Relaxed structures: MgInSnBi

The outermost plane of In on both faces of a (110) film of MgInSnBi was replaced by Cd, Tl or Pb. The film has 12 atoms in its cell. They relaxed, at the in-plane lattice that an earlier step gave it.

A (110) film of MgInSnBi, about 7 Å thick (on the ordered crystal's own axes), relaxed in PBEsol:
12
Lattice="8.8381 0 0 0 4.8602 0 0 0 17.8602" pbc="T T F"
Sn 6.902 0 6.527
In 4.692 2.43 6.488
Bi 2.003 0 6.604
Mg 8.809 2.43 6.578
Mg 0.011 0 8.93
In 4.619 0 8.93
Bi 2.217 2.43 8.93
Sn 6.841 2.43 8.93
Bi 2.003 0 11.256
Sn 6.902 0 11.333
Mg 8.809 2.43 11.282
In 4.692 2.43 11.372

A (110) film of MgInSnBi, about 7 Å thick (on the ordered crystal's own axes), with Cd for the outermost In, relaxed in PBEsol:
12
Lattice="8.8381 0 0 0 4.8602 0 0 0 17.8811" pbc="T T F"
Bi 2.052 0 6.582
Sn 6.813 0 6.556
Mg 0.015 2.43 6.566
Cd 4.673 2.43 6.601
Mg 0.046 0 8.941
In 4.595 0 8.941
Bi 2.231 2.43 8.941
Sn 6.846 2.43 8.941
Bi 2.052 0 11.299
Sn 6.813 0 11.325
Mg 0.015 2.43 11.315
Cd 4.673 2.43 11.281

A (110) film of MgInSnBi, about 7 Å thick (on the ordered crystal's own axes), with Tl for the outermost In, relaxed in PBEsol:
12
Lattice="8.8381 0 0 0 4.8602 0 0 0 17.8811" pbc="T T F"
Tl 4.658 2.43 6.372
Sn 6.959 0 6.536
Bi 1.971 0 6.618
Mg 8.81 2.43 6.611
Mg 0.011 0 8.941
In 4.646 0 8.941
Bi 2.228 2.43 8.941
Sn 6.819 2.43 8.941
Bi 1.971 0 11.263
Sn 6.959 0 11.345
Mg 8.81 2.43 11.27
Tl 4.658 2.43 11.509

A (110) film of MgInSnBi, about 7 Å thick (on the ordered crystal's own axes), with Pb for the outermost In, relaxed in PBEsol:
12
Lattice="8.8381 0 0 0 4.8602 0 0 0 17.8811" pbc="T T F"
Pb 4.809 2.43 6.479
Mg 8.802 2.43 6.534
Bi 1.947 0 6.577
Sn 6.883 0 6.551
Mg 0.006 0 8.941
In 4.565 0 8.941
Bi 2.265 2.43 8.941
Sn 6.781 2.43 8.941
Bi 1.947 0 11.304
Sn 6.883 0 11.33
Mg 8.802 2.43 11.347
Pb 4.809 2.43 11.402
